Relaxed structures: Si

In pure Si at 3 GPa, every Si atom was replaced by Ge or Sn. Each began in the structure of Si, and the atoms and the lattice relaxed at 3 GPa within its symmetry.

Si (Fd-3m), at 3 GPa, relaxed in PBE (VASP):
{"group": "Fd-3m", "origin": 2, "cell": {"a": 5.411}, "sites": [["Si", "8b", 0.125, 0.125, 0.625]]}

Ge (Fd-3m), at 3 GPa, relaxed in PBE (VASP):
{"group": "Fd-3m", "origin": 2, "cell": {"a": 5.672}, "sites": [["Ge", "8b", 0.125, 0.125, 0.625]]}

Sn (Fd-3m), at 3 GPa, relaxed in PBE (VASP):
{"group": "Fd-3m", "origin": 2, "cell": {"a": 6.498}, "sites": [["Sn", "8b", 0.125, 0.125, 0.625]]}
